Computed properties of Ba2Au3Pb (Pmm2)

This crystal was built from Ba2Au3Ge (Pmm2) by replacing Ge by Pb.

Method
We optimised the atoms and lattice with plane-wave PBEsol, keeping the symmetry. For comparison we relaxed it with the hybrid HSE06 and the machine-learned potential PET-MAD-S 1.6.

Computing times, on virtual CPUs of a shared AMD EPYC server
Method | k-points | One run
PBEsol | 8×7×4 | 77 s on 1 CPU
r2SCAN | 8×7×4 | 62 s on 1 CPU
HSE06 | 7×6×3 | 80 s on 4 CPUs
PET-MAD-S 1.6 | n/a | under 1 s on 1 CPU
One run is the wall time to compute the 6-atom cell from scratch, at fixed geometry with those k-points, plus any analysis of its bands, orbitals and charges, which differs between methods.

A machine-learned potential finds that this structure, once disturbed, distorts and gains at least 9 meV per atom. PBEsol: This metal's shear constants change too much with the k-mesh or smearing to give. HSE06 tends to make a metal's bands too wide and its moments too large, so a GGA is often nearer to measurement. The density of states is a broadened average over interpolated bands, and can be 20% or more from the value at the Fermi level itself.

Structure
The crystal is orthorhombic (Pmm2). Its primitive cell in fractional coordinates:
a, b, c = 4.112, 4.927, 8.471 Å; α, β, γ = 90°, 90°, 90°
Pb 0.5 0.5 0.8178
Ba 0 0 0.015
Ba 0 0.5 0.4733
Au 0.5 0 0.3291
Au 0.5 0 0.6595
Au 0.5 0.5 0.1601

Properties
Property | Method and value
Formation energy (eV/atom) | PBEsol gives −0.609, HSE06 gives −0.655, PET-MAD-S 1.6 gives −0.743
Volume per atom (Å³) | PBEsol gives 28.60, HSE06 gives 30.24, PET-MAD-S 1.6 gives 30.34
Bulk modulus (GPa) | PBEsol gives 43, PET-MAD-S 1.6 gives 40
Density of states at E_F (states/eV per atom) | PBEsol gives 0.50, HSE06 gives 0.31
Highest phonon at Γ (cm⁻¹) | PBEsol gives 127, HSE06 gives 124, PET-MAD-S 1.6 gives 126

It has no band gap in PBEsol. It has none in HSE06 either.

Stability
At 0 K, PBEsol finds no imaginary vibration at the zone centre, though PET-MAD-S 1.6 finds it unstable, with imaginary vibration in a supercell of 24 atoms (down to 31i cm⁻¹).